Cu4Ge2Te5Se (P1)

Cu4Ge2Te5Se was derived from Cu2GeSe3 (Cmc21) by replacing 83.3% of the Se by Te in an ordered pattern.

How was it computed?
Structure relaxed by r2SCAN in the program VASP. Relaxed separately: PBEsol (VASP) and the machine-learned potential MACE-MPA-0.

Computing times, on virtual CPUs of a shared Intel Xeon server
Method | k-points | One run
r2SCAN (VASP) | 5×5×5 | 6.2 min on 16 CPUs
PBEsol (VASP) | 5×5×5 | 3.3 min on 12 CPUs
MACE-MPA-0 | n/a | under 1 s on 1 CPU
One run is the wall time to compute the 12-atom cell from scratch, at fixed geometry with those k-points, plus any analysis of its bands, orbitals and charges, which differs between methods.

Optical values are for the mean permittivity over polarisations, from direct transitions, broadened by 0.1 eV or more, and lack excitons, local fields and phonons. They have a k-mesh of their own (8×8×8), which can leave them a few per cent off. In tests on known crystals, the index and extinction at 193 nm were typically 0.1 off, and at times 0.6.

Where are the atoms?
The crystal is triclinic, P1 (No. 1), with a = 6.907 Å, b = 7.186 Å, c = 7.212 Å, α = 60.1°, β = 89.9°, γ = 89.7°. Its sites are Cu (0.995, 0.665, 0.004), (0.492, 0.335, 0.981), (0.022, 0.334, 0.669), (0.491, 0.652, 0.346); Ge (0.477, 0.017, 0.670), (0.977, 0.999, 0.329); Te (0.870, 0.004, 0.681), (0.368, 0.002, 0.321), (0.365, 0.661, 0.004), (0.864, 0.342, 0.988), (0.865, 0.650, 0.343); Se (0.370, 0.340, 0.664).

What does the calculation predict?
Property | r2SCAN | PBEsol | MACE-MPA-0
Formation energy (eV/atom) | −0.135 | −0.065 | −0.137
Volume per atom (Å³) | 25.87 | 25.32 | 26.86
Reflectance at 589 nm (%) | 35.8 | 38.6 | n/a
Refractive index at 589 nm | 3.21 | 3.39 | n/a
Extinction coefficient at 193 nm | 2.11 | 2.35 | n/a
Bulk modulus (GPa) | n/a | n/a | 44

It has no band gap in r2SCAN, and the states at the Fermi level are mainly Te p and Cu d.

What is known of its stability?
At 0 K, MACE-MPA-0 finds no imaginary vibration at the zone centre. Its r2SCAN energy of mixing from Cu2GeSe3 and Cu2GeTe3 in the Cmc21 structure is +5 meV/atom.